Relaxed structures: BaTiAs2O8

In BaTiAs2O8, one As atom in 6 was replaced by P, Ge or Sn. All runs used one cell of 36 atoms, in which the atoms and the lattice relaxed.

BaTiAs2O8 (P-3), relaxed in r2SCAN+D3(BJ)-ATM:
{"group": "P-3", "cell": {"a": 5.072, "c": 7.62}, "sites": [["As", "2d", "1/3", "2/3", 0.2767], ["Ba", "1a", 0, 0, 0], ["O", "2d", "1/3", "2/3", 0.0591], ["O", "6g", 0.0476, 0.3256, 0.3459], ["Ti", "1b", 0, 0, 0.5]]}

P substituting for As in BaTiAs2O8 (P-3), 1 in 6, relaxed in r2SCAN:
{"group": "R3", "cell": {"a": 8.798, "c": 22.955}, "sites": [["As", "3a", 0, 0, 0.5739], ["As", "3a", 0, 0, 0.9096], ["As", "9b", 0, 0.6644, 0.0927], ["Ba", "9b", 0.0011, 0.3285, 0.3325], ["O", "3a", 0, 0, 0.305], ["O", "3a", 0, 0, 0.6462], ["O", "3a", 0, 0, 0.9818], ["O", "9b", 0.0062, 0.6726, 0.3538], ["O", "9b", 0.0742, 0.5329, 0.7805], ["O", "9b", 0.075, 0.5348, 0.4501], ["O", "9b", 0.0753, 0.5326, 0.117], ["O", "9b", 0.1876, 0.0609, 0.2165], ["O", "9b", 0.1911, 0.4598, 0.5537], ["O", "9b", 0.2022, 0.4575, 0.2177], ["P", "3a", 0, 0, 0.239], ["Ti", "9b", 0.0009, 0.3289, 0.1671]]}

P substituting for As in BaTiAs2O8 (P-3), 1 in 6, relaxed in PBEsol:
{"group": "R3", "cell": {"a": 8.828, "c": 22.636}, "sites": [["As", "3a", 0, 0, 0.4222], ["As", "3a", 0, 0, 0.7581], ["As", "9b", 0.0021, 0.6686, 0.5752], ["Ba", "9b", 0.008, 0.3397, 0.6676], ["O", "3a", 0, 0, 0.0262], ["O", "3a", 0, 0, 0.3486], ["O", "3a", 0, 0, 0.6846], ["O", "9b", 0.0075, 0.6733, 0.6488], ["O", "9b", 0.0589, 0.1874, 0.1162], ["O", "9b", 0.0625, 0.2069, 0.4453], ["O", "9b", 0.0769, 0.2097, 0.7815], ["O", "9b", 0.1976, 0.4064, 0.8871], ["O", "9b", 0.198, 0.4075, 0.5502], ["O", "9b", 0.1996, 0.407, 0.2175], ["P", "3a", 0, 0, 0.0933], ["Ti", "9b", 0.0049, 0.3374, 0.8329]]}

Ge substituting for As in BaTiAs2O8 (P-3), 1 in 6, spin-polarized, relaxed in r2SCAN:
{"group": "R3", "cell": {"a": 8.914, "c": 22.518}, "sites": [["As", "3a", 0, 0, 0.0927], ["As", "3a", 0, 0, 0.4251], ["As", "9b", 0.0041, 0.6671, 0.2414], ["Ba", "9b", 0.0058, 0.3334, 0.9995], ["Ge", "3a", 0, 0, 0.7589], ["O", "3a", 0, 0, 0.0188], ["O", "3a", 0, 0, 0.3511], ["O", "3a", 0, 0, 0.6804], ["O", "9b", 0.0022, 0.675, 0.6492], ["O", "9b", 0.0686, 0.2051, 0.4477], ["O", "9b", 0.0717, 0.2131, 0.7801], ["O", "9b", 0.0772, 0.2058, 0.1164], ["O", "9b", 0.1959, 0.404, 0.2194], ["O", "9b", 0.1978, 0.4013, 0.8875], ["O", "9b", 0.1983, 0.4036, 0.5514], ["Ti", "9b", 0.002, 0.3391, 0.4985]]}

Ge substituting for As in BaTiAs2O8 (P-3), 1 in 6, spin-polarized, relaxed in PBEsol:
{"group": "R3", "cell": {"a": 8.933, "c": 22.257}, "sites": [["As", "3a", 0, 0, 0.0906], ["As", "3a", 0, 0, 0.7583], ["As", "9b", 0.0041, 0.6673, 0.9091], ["Ba", "9b", 0.0004, 0.336, 0.3327], ["Ge", "3a", 0, 0, 0.424], ["O", "3a", 0, 0, 0.0154], ["O", "3a", 0, 0, 0.3448], ["O", "3a", 0, 0, 0.6831], ["O", "9b", 0.0022, 0.676, 0.3182], ["O", "9b", 0.0678, 0.2058, 0.1136], ["O", "9b", 0.0711, 0.2132, 0.4464], ["O", "9b", 0.0768, 0.2066, 0.7823], ["O", "9b", 0.1942, 0.403, 0.8867], ["O", "9b", 0.196, 0.4004, 0.5551], ["O", "9b", 0.1966, 0.4025, 0.2189], ["Ti", "9b", 0.0021, 0.3393, 0.1651]]}

Sn substituting for As in BaTiAs2O8 (P-3), 1 in 6, spin-polarized, relaxed in r2SCAN:
{"group": "R3", "cell": {"a": 8.981, "c": 22.565}, "sites": [["As", "3a", 0, 0, 0.237], ["As", "3a", 0, 0, 0.9093], ["As", "9b", 0.0052, 0.6699, 0.4254], ["Ba", "9b", 0.0174, 0.3372, 0.0008], ["O", "3a", 0, 0, 0.3108], ["O", "3a", 0, 0, 0.6607], ["O", "3a", 0, 0, 0.9831], ["O", "9b", 0.0017, 0.6519, 0.018], ["O", "9b", 0.0643, 0.5286, 0.7774], ["O", "9b", 0.0678, 0.5288, 0.4451], ["O", "9b", 0.07, 0.5333, 0.1196], ["O", "9b", 0.1784, 0.4272, 0.2218], ["O", "9b", 0.191, 0.4652, 0.5534], ["O", "9b", 0.2051, 0.0901, 0.2127], ["Sn", "3a", 0, 0, 0.5729], ["Ti", "9b", 0.0069, 0.3396, 0.8344]]}

Sn substituting for As in BaTiAs2O8 (P-3), 1 in 6, spin-polarized, relaxed in PBEsol:
{"group": "R3", "cell": {"a": 8.996, "c": 22.319}, "sites": [["As", "3a", 0, 0, 0.0959], ["As", "3a", 0, 0, 0.4227], ["As", "9b", 0.0025, 0.664, 0.2422], ["Ba", "9b", 0.0061, 0.3522, 0.6659], ["O", "3a", 0, 0, 0.0208], ["O", "3a", 0, 0, 0.3477], ["O", "3a", 0, 0, 0.6698], ["O", "9b", 0.0185, 0.6823, 0.6509], ["O", "9b", 0.0577, 0.2021, 0.4457], ["O", "9b", 0.0844, 0.2394, 0.7776], ["O", "9b", 0.0904, 0.2063, 0.1203], ["O", "9b", 0.1928, 0.4, 0.2227], ["O", "9b", 0.1938, 0.3968, 0.89], ["O", "9b", 0.1984, 0.4019, 0.5475], ["Sn", "3a", 0, 0, 0.7582], ["Ti", "9b", 0.0062, 0.3392, 0.8322]]}

Sn substituting for As in BaTiAs2O8 (P-3), 1 in 6, spin-polarized, relaxed in r2SCAN+D3(BJ)-ATM:
{"group": "R3", "cell": {"a": 8.922, "c": 22.458}, "sites": [["As", "3a", 0, 0, 0.2428], ["As", "3a", 0, 0, 0.5709], ["As", "9b", 0.0053, 0.67, 0.7585], ["Ba", "9b", 0.0159, 0.3359, 0.3342], ["O", "3a", 0, 0, 0.3169], ["O", "3a", 0, 0, 0.6449], ["O", "3a", 0, 0, 0.9945], ["O", "9b", 0.0001, 0.6517, 0.3507], ["O", "9b", 0.0677, 0.5302, 0.1104], ["O", "9b", 0.0715, 0.5308, 0.7787], ["O", "9b", 0.0735, 0.5349, 0.4526], ["O", "9b", 0.1801, 0.4253, 0.5552], ["O", "9b", 0.1928, 0.463, 0.8869], ["O", "9b", 0.2065, 0.0928, 0.5463], ["Sn", "3a", 0, 0, 0.9063], ["Ti", "9b", 0.0071, 0.34, 0.1678]]}
